Crystal record: NbTaW4CN5 (Pm)

This crystal was modelled from NbW5CN5 (Pm; itself made from WN by substitution) by replacing 20% of the W by Mo in an ordered pattern, then replacing Mo by Ta.

How was it computed?
The geometry is from r2SCAN (our DFT code, 500 eV cutoff) under symmetry constraints. Values from the hybrid HSE06 (our DFT code), PBEsol (our DFT code) and the machine-learned potential MACE-MPA-0 follow a separate relaxation.

Computing times, on virtual CPUs of a shared AMD EPYC server
Method | k-points | One run
r2SCAN (our DFT code) | 7×12×4 | 2 min on 1 CPU
r2SCAN (VASP) | 7×12×4 | not given
PBEsol (our DFT code) | 7×12×4 | 80 s on 1 CPU
r2SCAN+rVV10 (our DFT code) | 7×12×4 | 87 s on 1 CPU
r2SCAN-L (VASP) | 7×12×4 | not given
HSE06 (our DFT code) | 7×11×4 | 85 s on 6 CPUs
MACE-MPA-0 | n/a | under 1 s on 1 CPU
One run is the wall time to compute the 12-atom cell from scratch, at fixed geometry with those k-points, plus any analysis of its bands, orbitals and charges, which differs between methods.

The formation energy's elemental references include diamond-cubic C. HSE06 tends to make a metal's bands too wide and its moments too large, so a GGA is often nearer to measurement. The density of states is a broadened average over interpolated bands, and can be 20% or more from the value at the Fermi level itself.

What does the calculation predict?
Formation energy (eV/atom): r2SCAN gives −0.598, HSE06 gives −0.511, PBEsol gives −0.659, MACE-MPA-0 gives −0.457
Volume per atom (Å³): r2SCAN gives 10.42, HSE06 gives 10.27, PBEsol gives 10.27, MACE-MPA-0 gives 10.29
Bulk modulus (GPa): MACE-MPA-0 gives 375
Density of states within 0.4 eV of E_F (states/eV per atom): r2SCAN gives 0.36, HSE06 gives 0.30, PBEsol gives 0.36

It has no band gap in r2SCAN, and the states at the Fermi level are mainly W d. It has none in HSE06 either.

What is known of its stability?
At 0 K, MACE-MPA-0 finds no imaginary vibration in a supercell of 48 atoms.

Where are the atoms?
The crystal is monoclinic (Pm). Its primitive cell in POSCAR format:
NbTaW4CN5
1.0
5.0211 0 -0.0033
0 2.9037 0
-0.0056 0 8.5728
C N Nb Ta W
1 5 1 1 4
Direct
0.8373 0.5 0.6639
0.8341 0.5 0.001
0.8318 0.5 0.3339
0.3329 0 0.0033
0.3348 0 0.3354
0.3299 0 0.6621
0.499 0.5 0.8325
0.9998 0 0.1671
0.9987 0 0.5019
0.9988 0 0.8307
0.5003 0.5 0.1673
0.5027 0.5 0.5009